Relaxed structures: RhCoZnSn

The amount of Mn in RhCoZnSn was varied, by putting it in place of one Co atom in cells of 32 and 16 atoms. In each cell the atoms and the lattice relaxed.

RhCoZnSn (F-43m), spin-polarized, relaxed in SCAN+rVV10 (VASP) (doubtful):
{"group": "F-43m", "cell": {"a": 6.109}, "sites": [["Co", "4a", 0, 0, 0], ["Rh", "4b", 0, 0, 0.5], ["Sn", "4d", 0.25, 0.25, 0.75], ["Zn", "4c", 0.25, 0.25, 0.25]]}

RhCoZnSn (F-43m), spin-polarized, relaxed in HSE06 (our DFT code) (doubtful):
{"group": "F-43m", "cell": {"a": 6.196}, "sites": [["Co", "4a", 0, 0, 0], ["Rh", "4b", 0, 0, 0.5], ["Sn", "4d", 0.25, 0.25, 0.75], ["Zn", "4c", 0.25, 0.25, 0.25]]}

RhCoZnSn (F-43m), spin-polarized, relaxed in vdW-DF-cx (SIESTA):
{"group": "F-43m", "cell": {"a": 6.108}, "sites": [["Co", "4a", 0, 0, 0], ["Rh", "4b", 0, 0, 0.5], ["Sn", "4d", 0.25, 0.25, 0.75], ["Zn", "4c", 0.25, 0.25, 0.25]]}

Mn substituting for Co in RhCoZnSn (F-43m), 12.5% Mn, spin-polarized, relaxed in PBEsol (our DFT code) (doubtful):
{"group": "F-43m", "cell": {"a": 12.174}, "sites": [["Co", "4b", 0, 0, 0.5], ["Co", "24g", 0.001, 0.25, 0.25], ["Mn", "4a", 0, 0, 0], ["Rh", "4c", 0.25, 0.25, 0.25], ["Rh", "4d", 0.25, 0.25, 0.75], ["Rh", "24f", 0, 0, 0.2478], ["Sn", "16e", 0.1244, 0.1244, 0.3756], ["Sn", "16e", 0.1274, 0.1274, 0.8726], ["Zn", "16e", 0.1244, 0.1244, 0.6243], ["Zn", "16e", 0.1271, 0.1271, 0.1271]]}

Mn substituting for Co in RhCoZnSn (F-43m), 25% Mn, spin-polarized, relaxed in PBEsol (our DFT code) (doubtful):
{"group": "P-43m", "cell": {"a": 6.096}, "sites": [["Co", "3c", 0, 0.5, 0.5], ["Mn", "1a", 0, 0, 0], ["Rh", "1b", 0.5, 0.5, 0.5], ["Rh", "3d", 0, 0, 0.5], ["Sn", "4e", 0.2525, 0.2525, 0.2525], ["Zn", "4e", 0.2521, 0.2521, 0.7479]]}

Mn substituting for Co in RhCoZnSn (F-43m), 25% Mn, spin-polarized, relaxed in SCAN+rVV10 (VASP) (doubtful):
{"group": "P-43m", "cell": {"a": 6.159}, "sites": [["Co", "3c", 0, 0.5, 0.5], ["Mn", "1a", 0, 0, 0], ["Rh", "1b", 0.5, 0.5, 0.5], ["Rh", "3d", 0, 0, 0.5], ["Sn", "4e", 0.2551, 0.2551, 0.2551], ["Zn", "4e", 0.2544, 0.2544, 0.7456]]}

Mn substituting for Co in RhCoZnSn (F-43m), 25% Mn, spin-polarized, relaxed in HSE06 (our DFT code) (doubtful):
{"group": "P-43m", "cell": {"a": 6.228}, "sites": [["Co", "3c", 0, 0.5, 0.5], ["Mn", "1a", 0, 0, 0], ["Rh", "1b", 0.5, 0.5, 0.5], ["Rh", "3d", 0, 0, 0.5], ["Sn", "4e", 0.2552, 0.2552, 0.2552], ["Zn", "4e", 0.2551, 0.2551, 0.7449]]}
